Relaxed structures: Ag5PS4Cl2

One point defect at a time was put into Ag5PS4Cl2: Ag vacancy (3-fold site); Ag interstitial. The perfect cell has 36 atoms. Its lattice was held, and the atoms relaxed.

Ag5PS4Cl2 (Cm), relaxed in r2SCAN (VASP):
{"group": "Cm", "cell": {"a": 6.205, "b": 11.213, "c": 7.408, "beta": 90.0}, "sites": [["Ag", "2a", 0.0897, 0.5, 0.4998], ["Ag", "4b", 0.1335, 0.1939, 0.7817], ["Ag", "4b", 0.1347, 0.1944, 0.2191], ["Cl", "4b", 0.3857, 0.3305, 0.4999], ["P", "2a", 0.035, 0.5, 0.9998], ["S", "2a", 0.3435, 0, 0.7719], ["S", "2a", 0.3435, 0, 0.2277], ["S", "4b", 0.2372, 0.3541, 0.9998]]}

Ag5PS4Cl2 (Cm), relaxed in PBEsol (VASP):
{"group": "Cm", "cell": {"a": 6.07, "b": 11.099, "c": 7.302, "beta": 90.0}, "sites": [["Ag", "2a", 0.0911, 0.5, 0.4999], ["Ag", "4b", 0.133, 0.1934, 0.2167], ["Ag", "4b", 0.1331, 0.1934, 0.7833], ["Cl", "4b", 0.3848, 0.3304, 0.5], ["P", "2a", 0.0346, 0.5, 0], ["S", "2a", 0.3394, 0, 0.2329], ["S", "2a", 0.3395, 0, 0.7671], ["S", "4b", 0.2438, 0.3518, 0]]}

A neutral Ag vacancy (3-fold site) in Ag5PS4Cl2 (Cm), 36-atom cell, relaxed in r2SCAN (VASP):
35
Lattice="7.4077 0 -6.2054 -7.4077 5.6067 -3.1027 7.4077 5.6067 3.1027" pbc="T T T"
Ag 3.664 5.633 -6.775
Ag 6.102 9.391 -6.593
P -0.004 5.576 -6.458
Cl 3.657 1.821 -5.564
Cl 3.681 9.226 -5.478
S -1.701 5.606 -5.283
S 5.691 5.599 -5.251
S 1.66 5.628 -5.226
S 9.022 5.704 -5.201
S 7.434 1.598 -4.624
S 7.538 9.449 -4.438
Ag 1.793 3.31 -4.181
Ag 5.702 3.329 -4.106
Ag 9.044 3.468 -4.023
Ag -1.594 3.436 -3.941
Ag -1.636 7.779 -3.932
Ag 5.825 7.727 -3.799
Ag 1.593 7.794 -3.849
Cl -3.697 3.765 -2.46
Cl 3.717 3.682 -2.434
Cl 3.683 7.389 -2.371
Cl -3.701 7.522 -2.418
S -0.008 3.996 -1.513
S 7.388 3.967 -1.463
S 7.4 7.23 -1.482
S -0.086 7.289 -1.451
Ag -1.764 2.327 -0.862
Ag 1.672 8.987 -0.868
Ag 1.656 2.262 -0.839
Ag 11.077 5.597 -0.603
Ag 3.635 5.499 -0.473
P -0.007 5.622 -0.215
P 7.389 5.612 -0.212
S 5.716 5.618 1.002
S 9.079 5.628 0.974

A neutral Ag vacancy (3-fold site) in Ag5PS4Cl2 (Cm), 36-atom cell, relaxed in PBEsol (VASP):
35
Lattice="7.3022 0 -6.0698 -7.3022 5.5495 -3.0349 7.3022 5.5495 3.0349" pbc="T T T"
Ag 3.613 5.588 -6.644
Ag 5.996 9.284 -6.454
P 0.001 5.512 -6.32
Cl 3.599 1.823 -5.422
Cl 3.613 9.137 -5.36
S -1.706 5.538 -5.146
S 1.679 5.558 -5.092
S 5.582 5.556 -5.129
S 8.934 5.647 -5.065
S 7.337 1.607 -4.561
S 7.444 9.315 -4.371
Ag 5.638 3.317 -4.051
Ag 1.736 3.296 -4.013
Ag -1.57 3.399 -3.851
Ag 8.841 3.471 -3.882
Ag -1.601 7.679 -3.853
Ag 5.755 7.637 -3.712
Ag 1.528 7.665 -3.728
Cl -3.655 3.709 -2.391
Cl 3.692 3.656 -2.377
Cl -3.647 7.45 -2.368
Cl 3.638 7.317 -2.314
S -0.007 3.922 -1.526
S 7.288 3.894 -1.469
S 7.306 7.183 -1.493
S -0.08 7.251 -1.458
Ag 1.625 8.944 -0.854
Ag 1.612 2.218 -0.816
Ag -1.721 2.276 -0.834
Ag 10.935 5.537 -0.604
Ag 3.597 5.442 -0.465
P 0.006 5.564 -0.22
P 7.291 5.555 -0.212
S 5.607 5.562 1.006
S 8.999 5.581 0.964

A neutral Ag interstitial in Ag5PS4Cl2 (Cm), 36-atom cell, relaxed in r2SCAN (VASP):
37
Lattice="7.4077 0 -6.2054 -7.4077 5.6067 -3.1027 7.4077 5.6067 3.1027" pbc="T T T"
Ag 3.496 5.607 -6.86
P -0.05 5.607 -6.39
S 5.636 5.607 -5.467
Cl 3.551 1.837 -5.447
S 9.106 5.607 -5.436
Cl 3.551 9.377 -5.447
S -1.747 5.607 -5.195
S 1.651 5.607 -5.188
S 7.347 1.714 -4.509
S 7.347 9.5 -4.509
Ag 5.593 3.418 -4.151
Ag 5.593 7.796 -4.151
Ag -1.708 3.436 -3.955
Ag 9.031 3.47 -4.045
Ag 9.031 7.744 -4.045
Ag -1.708 7.777 -3.955
Ag 1.667 3.45 -3.904
Ag 1.667 7.764 -3.904
Ag 7.242 5.607 -3.236
Cl 3.768 3.696 -2.368
Cl 3.768 7.517 -2.368
Cl -3.733 3.621 -2.329
Cl -3.733 7.593 -2.329
S -0.022 3.961 -1.629
S -0.022 7.253 -1.629
S 7.389 3.967 -1.213
S 7.389 7.246 -1.213
Ag -1.638 2.227 -0.688
Ag 1.495 2.203 -0.665
Ag -1.638 8.987 -0.688
Ag 1.495 9.01 -0.665
Ag 3.864 5.607 -0.57
P -0.018 5.607 -0.422
Ag 11.012 5.607 -0.442
P 7.383 5.607 0.054
S 5.669 5.607 1.182
S 9.082 5.607 1.2

A neutral Ag interstitial in Ag5PS4Cl2 (Cm), 36-atom cell, relaxed in PBEsol (VASP):
37
Lattice="7.3022 0 -6.0698 -7.3022 5.5495 -3.0349 7.3022 5.5495 3.0349" pbc="T T T"
Ag 3.448 5.55 -6.723
P -0.035 5.55 -6.238
Cl 3.498 1.816 -5.327
S 5.512 5.55 -5.306
S 9.021 5.55 -5.266
Cl 3.498 9.283 -5.327
S -1.757 5.55 -5.053
S 1.687 5.55 -5.03
S 7.233 1.724 -4.453
S 7.233 9.375 -4.453
Ag 5.499 3.383 -4.075
Ag 5.499 7.716 -4.075
Ag 8.893 3.431 -3.954
Ag 8.893 7.668 -3.954
Ag -1.663 3.41 -3.852
Ag -1.663 7.689 -3.852
Ag 1.637 3.416 -3.802
Ag 1.637 7.683 -3.802
Ag 7.122 5.55 -3.174
Cl -3.677 3.584 -2.269
Cl 3.719 3.645 -2.3
Cl -3.677 7.515 -2.269
Cl 3.719 7.454 -2.3
S -0.013 3.901 -1.621
S -0.013 7.198 -1.621
S 7.289 3.901 -1.235
S 7.289 7.198 -1.235
Ag -1.604 2.195 -0.695
Ag -1.604 8.904 -0.695
Ag 1.445 2.151 -0.638
Ag 3.797 5.55 -0.572
Ag 1.445 8.948 -0.638
P -0.011 5.55 -0.394
Ag 10.865 5.55 -0.445
P 7.281 5.55 0.045
S 5.551 5.55 1.165
S 8.994 5.55 1.184
